Relaxed structures: Ta4NbV3C8

One point defect at a time was put into Ta4NbV3C8: C vacancy (site 3 of 6); Ta vacancy (site 1 of 3); Ta vacancy (site 2 of 3). The perfect cell has 32 atoms. Its lattice was held, and the atoms relaxed.

A neutral C vacancy (site 3 of 6) in Ta4NbV3C8 (Pmm2), 32-atom cell, relaxed in r2SCAN:
31
Lattice="6.1877 0 0 -3.0939 0 -6.1695 0 8.7256 0" pbc="T T T"
Ta -1.563 2.222 -4.695
Ta 1.563 2.222 -4.695
Ta -1.578 6.502 -4.686
Ta 1.578 6.502 -4.686
C -1.544 0.001 -4.614
C 1.544 0.001 -4.614
C -1.544 4.367 -4.648
C 1.544 4.367 -4.648
Ta 0 0.122 -3.054
C 0 2.199 -3.056
C 3.094 2.192 -3.068
Ta 3.094 8.697 -3.051
Ta 0 4.271 -3.025
Ta 3.094 4.384 -3.012
C 3.094 6.532 -3.041
C 1.544 8.713 -1.567
C 4.644 8.713 -1.567
V 1.623 2.246 -1.5
V 4.565 2.246 -1.5
C 1.543 4.374 -1.491
C 4.645 4.374 -1.491
V 1.658 6.481 -1.43
V 4.529 6.481 -1.43
C 0 2.231 -0.072
C 3.094 2.234 -0.056
V 0 4.389 -0.067
V 3.094 4.393 -0.056
Nb 0 8.697 -0.059
C 0 6.483 -0.043
C 3.094 6.478 -0.046
Nb 3.094 8.689 -0.026

A neutral C vacancy (site 3 of 6) in Ta4NbV3C8 (Pmm2), 32-atom cell, relaxed in PBEsol:
31
Lattice="6.1511 0 0 -3.0755 0 -6.1285 0 8.6764 0" pbc="T T T"
Ta -1.553 2.203 -4.656
Ta 1.553 2.203 -4.656
Ta -1.571 6.472 -4.655
Ta 1.571 6.472 -4.655
C -1.535 0.001 -4.587
C 1.535 0.001 -4.587
C -1.535 4.342 -4.626
C 1.535 4.342 -4.626
Ta 0 0.108 -3.037
C 0 2.185 -3.026
C 3.076 2.178 -3.037
Ta 0 4.258 -3.008
Ta 3.076 4.359 -2.998
C 3.076 6.496 -3.013
Ta 3.076 8.65 -3.034
C 1.535 8.665 -1.551
C 4.616 8.665 -1.551
V 1.598 2.22 -1.499
V 4.553 2.22 -1.499
C 1.535 4.347 -1.473
C 4.616 4.347 -1.473
V 1.645 6.455 -1.428
V 4.506 6.455 -1.428
C 0 2.22 -0.078
C 3.076 2.222 -0.065
V 0 4.363 -0.053
C 0 6.447 -0.053
Nb 0 8.651 -0.052
V 3.076 4.369 -0.043
C 3.076 6.444 -0.05
Nb 3.076 8.644 -0.023

A neutral Ta vacancy (site 1 of 3) in Ta4NbV3C8 (Pmm2), 32-atom cell, relaxed in r2SCAN:
{"group": "Amm2", "cell": {"a": 8.726, "b": 6.188, "c": 12.339}, "sites": [["C", "4c", 0.2513, 0, 0.2472], ["C", "4c", 0.2519, 0, 0.7461], ["C", "4c", 0.2578, 0, 0.5038], ["C", "4c", 0.2578, 0, 0.0048], ["C", "4d", 0, 0.2495, 0.125], ["C", "4d", 0, 0.2498, 0.8731], ["C", "4e", 0.5, 0.2443, 0.8812], ["C", "4e", 0.5, 0.2498, 0.1232], ["Nb", "2a", 0, 0, 0.002], ["Nb", "2a", 0, 0, 0.5028], ["Ta", "2a", 0, 0, 0.2444], ["Ta", "2a", 0, 0, 0.7465], ["Ta", "2b", 0.5, 0, 0.7481], ["Ta", "8f", 0.2609, 0.2447, 0.3746], ["V", "2b", 0.5, 0, 0.0141], ["V", "2b", 0.5, 0, 0.4922], ["V", "8f", 0.2718, 0.2424, 0.1246]]}

A neutral Ta vacancy (site 1 of 3) in Ta4NbV3C8 (Pmm2), 32-atom cell, relaxed in PBEsol:
{"group": "Amm2", "cell": {"a": 8.676, "b": 6.151, "c": 12.257}, "sites": [["C", "4c", 0.2517, 0, 0.7453], ["C", "4c", 0.2528, 0, 0.2461], ["C", "4c", 0.2579, 0, 0.0052], ["C", "4c", 0.258, 0, 0.5046], ["C", "4d", 0, 0.2495, 0.1247], ["C", "4d", 0, 0.2498, 0.3733], ["C", "4e", 0.5, 0.246, 0.8811], ["C", "4e", 0.5, 0.2484, 0.1232], ["Nb", "2a", 0, 0, 0.0014], ["Nb", "2a", 0, 0, 0.5026], ["Ta", "2a", 0, 0, 0.2452], ["Ta", "2a", 0, 0, 0.7467], ["Ta", "2b", 0.5, 0, 0.7482], ["Ta", "8f", 0.2591, 0.2456, 0.3749], ["V", "2b", 0.5, 0, 0.0125], ["V", "2b", 0.5, 0, 0.4932], ["V", "8f", 0.2692, 0.2426, 0.1249]]}

A neutral Ta vacancy (site 2 of 3) in Ta4NbV3C8 (Pmm2), 32-atom cell, relaxed in r2SCAN:
31
Lattice="6.1877 0 0 -3.0939 0 -6.1695 0 8.7256 0" pbc="T T T"
V -3.032 4.445 -6.16
V -0.062 4.445 -6.16
Ta -1.547 2.199 -4.707
Ta 1.547 2.216 -4.679
C -1.547 4.376 -4.669
C 1.547 4.361 -4.676
C -1.547 0.047 -4.604
Ta 1.547 6.502 -4.623
C 1.547 8.715 -4.614
C 0.004 2.204 -3.058
C 3.09 2.204 -3.058
Ta -0.041 4.419 -3.11
Ta 3.135 4.419 -3.11
Ta -0.021 8.665 -3.056
Ta 3.115 8.665 -3.056
C 0.033 6.539 -3.001
C 3.061 6.539 -3.001
V 4.641 6.431 -1.655
V 1.547 2.382 -1.5
V 4.641 2.376 -1.506
C 1.547 4.38 -1.497
C 4.641 4.388 -1.509
C 1.547 8.696 -1.54
C 4.641 8.703 -1.541
V 1.547 6.417 -1.381
C 0.004 2.234 -0.066
C 3.09 2.234 -0.066
C -0.008 6.466 -0.034
C 3.102 6.466 -0.034
Nb 0.017 8.569 -0.018
Nb 3.077 8.569 -0.018

A neutral Ta vacancy (site 2 of 3) in Ta4NbV3C8 (Pmm2), 32-atom cell, relaxed in PBEsol:
31
Lattice="6.1511 0 0 -3.0755 0 -6.1285 0 8.6764 0" pbc="T T T"
V -3.025 4.407 -6.123
V -0.051 4.407 -6.123
Ta -1.538 2.191 -4.666
C 1.538 4.335 -4.653
C -1.538 0.033 -4.58
Ta 1.538 2.195 -4.644
C -1.538 4.366 -4.647
Ta 1.538 6.473 -4.598
C 1.538 8.668 -4.586
Ta -0.034 4.386 -3.079
Ta 3.109 4.386 -3.079
C 0.001 2.186 -3.03
C 3.074 2.186 -3.03
C 0.023 6.503 -2.981
C 3.053 6.503 -2.981
Ta -0.019 8.626 -3.041
Ta 3.094 8.626 -3.041
V 4.613 6.415 -1.63
V 1.538 2.333 -1.506
V 4.613 2.328 -1.495
C 1.538 4.355 -1.482
C 4.613 4.362 -1.486
C 1.538 8.655 -1.53
C 4.613 8.662 -1.529
V 1.538 6.4 -1.386
C 0.003 2.216 -0.072
C 3.072 2.216 -0.072
C 0.001 6.43 -0.034
C 3.074 6.43 -0.034
Nb 0.016 8.546 -0.013
Nb 3.06 8.546 -0.013
